Relaxed structures: HfTi4Mo3Si8

In HfTi4Mo3Si8, one Si atom in 16 (site 2 of 4) was replaced by Ge or In. All runs used one cell of 32 atoms, in which the atoms and the lattice relaxed.

HfTi4Mo3Si8 (Pmm2), relaxed in PBEsol:
{"group": "Pmm2", "cell": {"a": 3.092, "b": 8.052, "c": 9.484}, "sites": [["Hf", "1d", 0.5, 0.5, 0.7619], ["Mo", "1a", 0, 0, 0.0136], ["Mo", "1b", 0, 0.5, 0.0178], ["Mo", "1b", 0, 0.5, 0.5031], ["Si", "2g", 0, 0.2424, 0.6813], ["Si", "2g", 0, 0.2482, 0.1914], ["Si", "2h", 0.5, 0.2469, 0.9504], ["Si", "2h", 0.5, 0.2548, 0.4362], ["Ti", "1a", 0, 0, 0.5025], ["Ti", "1c", 0.5, 0, 0.2552], ["Ti", "1c", 0.5, 0, 0.7655], ["Ti", "1d", 0.5, 0.5, 0.2557]]}

Ge substituting for Si (site 2 of 4) in HfTi4Mo3Si8 (Pmm2), 1 in 16, relaxed in PBEsol:
32
Lattice="6.2105 0 0 0 -8.0185 0.0014 -3.1052 0.0017 -9.526" pbc="T T T"
Si 1.553 -6.036 -9.218
Si -1.553 -1.977 -9.165
Si 1.553 -1.981 -8.95
Ge -1.553 -6.034 -8.927
Ti 1.553 -7.852 -7.295
Hf 1.553 -4.166 -7.262
Ti -1.553 -0.151 -7.266
Hf -1.553 -3.859 -7.233
Si 0.188 -1.944 -6.505
Si 2.918 -1.944 -6.505
Si -0.162 -6.069 -6.439
Si 3.267 -6.069 -6.439
Mo 0.001 -3.999 -4.785
Mo 3.104 -3.999 -4.785
Ti -0.002 -0.012 -4.781
Ti 3.108 -0.012 -4.781
Si 1.553 -5.976 -4.229
Si 4.658 -2.045 -4.205
Si 4.658 -5.975 -4.087
Si 1.553 -2.042 -4.085
Ti 4.658 -8.005 -2.427
Ti 1.553 -4.001 -2.435
Ti 4.658 -4.022 -2.427
Ti 1.553 -0.009 -2.435
Si 0.043 -6.029 -1.841
Si 3.063 -6.029 -1.841
Si -0.043 -1.989 -1.842
Si 3.148 -1.989 -1.842
Mo -0.004 -3.993 -0.174
Mo 3.11 -3.993 -0.174
Mo -0.008 -0.017 -0.14
Mo 3.113 -0.017 -0.14

In substituting for Si (site 2 of 4) in HfTi4Mo3Si8 (Pmm2), 1 in 16, relaxed in PBEsol:
32
Lattice="6.2925 0 0 0 -8.0245 0.0059 -3.1462 0.0071 -9.5088" pbc="T T T"
Si 1.573 -6.038 -9.271
Si -1.573 -1.975 -9.218
In -1.573 -6.031 -8.921
Si 1.573 -1.982 -8.88
Ti 1.573 -7.786 -7.253
Hf 1.573 -4.229 -7.227
Hf -1.573 -3.771 -7.168
Ti -1.573 -0.231 -7.209
Si 0.259 -1.939 -6.512
Si 2.887 -1.939 -6.512
Si -0.217 -6.066 -6.38
Si 3.363 -6.066 -6.38
Mo 0.004 -3.983 -4.746
Mo 3.142 -3.983 -4.746
Ti 0.001 -0.029 -4.746
Ti 3.145 -0.029 -4.746
Si 1.573 -5.981 -4.265
Si 4.719 -2.04 -4.207
Si 4.719 -5.981 -4.064
Si 1.573 -2.038 -4.036
Ti 1.573 -8.005 -2.408
Ti 4.719 -8.012 -2.413
Ti 1.573 -4.027 -2.409
Ti 4.719 -4.021 -2.418
Si -0.041 -1.988 -1.915
Si 3.187 -1.988 -1.915
Si 0.019 -6.035 -1.837
Si 3.128 -6.035 -1.837
Mo -0.038 -3.924 -0.186
Mo 3.184 -3.924 -0.186
Mo -0.046 -0.092 -0.159
Mo 3.192 -0.092 -0.159
